Computed properties of Rb2TcBr2I4 (C2/m)

The starting structure is a calculated one from the Alexandria database (agm004565264).

Our DFT code relaxed the cell in r2SCAN, with our DFT code's soft PAW datasets, plane waves to 500 eV, Gaussian smearing of 0.1 eV. That geometry also served for the hybrid HSE06 (our DFT code). A copy was also relaxed with PBEsol (our DFT code) and the machine-learned potential MACE-MPA-0.

Computing times, on virtual CPUs of a shared AMD EPYC server
Method | k-points | One run
r2SCAN (our DFT code) | 5×5×5 | 1.7 min on 1 CPU
r2SCAN (VASP) | 5×5×5 | not given
PBEsol (our DFT code) | 5×5×5 | 86 s on 1 CPU
MS-B86bl (VASP) | 5×5×5 | not given
r2SCAN+D3(BJ) (our DFT code) | 5×5×5 | 67 s on 1 CPU
HSE06 (our DFT code) | 5×5×5 | 1.9 min on 8 CPUs
HISS (our DFT code) | 5×5×5 | 2.2 min on 8 CPUs
MACE-MPA-0 | n/a | under 1 s on 1 CPU
One run is the wall time to compute the 9-atom cell from scratch, at fixed geometry with those k-points, plus any analysis of its bands, orbitals and charges, which differs between methods.

The formation energy's elemental references include the Br2 molecule and the I2 molecule. HSE06 tends to make a metal's bands too wide and its moments too large, so a GGA is often nearer to measurement. The density of states is a broadened average over interpolated bands, and can be 20% or more from the value at the Fermi level itself. The k-mesh alone can make changes of about 3% in the density of states, so its trend here is hardly resolved.

The crystal is monoclinic, C2/m (No. 12), with a = 13.082 Å, b = 7.976 Å, c = 8.146 Å, β = 127.9°. Its sites are Br 4i (0.2406, 0, 0.274); Rb 4i (0.2477, 0, 0.717); Tc 2a (0, 0, 0); I 8j (0.4763, 0.259, 0.213).

Method | Formation energy (eV/atom) | Volume per atom (Å³) | Density of states at E_F (states/eV per atom) | Highest phonon at Γ (cm⁻¹)
r2SCAN | −1.051 | 37.26 | 1.35 | n/a
HSE06 | n/a | n/a | 0.52 | n/a
PBEsol | −0.951 | 34.77 | 1.21 | 230
MACE-MPA-0 | −1.022 | 41.26 | n/a | 192

It has no band gap in r2SCAN, and the states at the Fermi level are mainly Tc d. It has none in HSE06 or HISS either. PBEsol+DMFT in the program w2dynamics has no result, as its moments came out too far above those with which the cell was relaxed.

At 0 K, PBEsol finds a vibration that is very soft or unstable.